Monoclinic ZrSnGe2O8 from first principles

This crystal was built from HfSn3O8 (P2/m; itself made from SnO2 by substitution) by replacing 66.7% of the Sn by Ge in an ordered pattern, then replacing Hf by Zr.

VASP relaxed the cell in PBEsol, with PBE PAW potentials (O, Ge_d, Zr_sv, Sn_d), a 520 eV cutoff, Gaussian smearing of 0.1 eV. A copy was also relaxed with the machine-learned potential SevenNet-0.

Computing times, on virtual CPUs of a shared server
Method | k-points | One run
PBEsol (VASP) | 7×11×4 | 3.1 min on 4 CPUs
SevenNet-0 | n/a | under 1 s on 1 CPU
One run is the wall time to compute the 12-atom cell from scratch, at fixed geometry with those k-points, plus any analysis of its bands, orbitals and charges, which differs between methods.

Monoclinic, P2/m (No. 10), with a = 4.637 Å, b = 3.061 Å, c = 9.271 Å, β = 91.1°
O 2n (0.182, 1/2, 0.155), 2m (0.706, 0, 0.104), 2n (0.184, 1/2, 0.661), 2m (0.288, 0, 0.394)
Sn 1e (1/2, 1/2, 0)
Ge 2m (0, 0, 0.753)
Zr 1h (1/2, 1/2, 1/2)

Zr has 6 O at 2.06 to 2.11 Å; Sn has 6 O at 2.04 to 2.08 Å; Ge has 6 O at 1.88 to 1.95 Å.

At 0 K, SevenNet-0 finds no imaginary vibration in a supercell of 48 atoms.

Property | PBEsol | SevenNet-0
Band gap (eV) | 1.25 | n/a
Formation energy (eV/atom) | −2.149 | n/a
Volume per atom (Å³) | 10.96 | 11.31
Bulk modulus (GPa) | n/a | 196
Harmonic-mean electron mass (m_e) | 0.281 | n/a
Harmonic-mean hole mass (m_e) | 1.49 | n/a

In PBEsol the gap is direct; the valence edge is mainly O p; the conduction edge is mainly Ge s, Zr d and O s.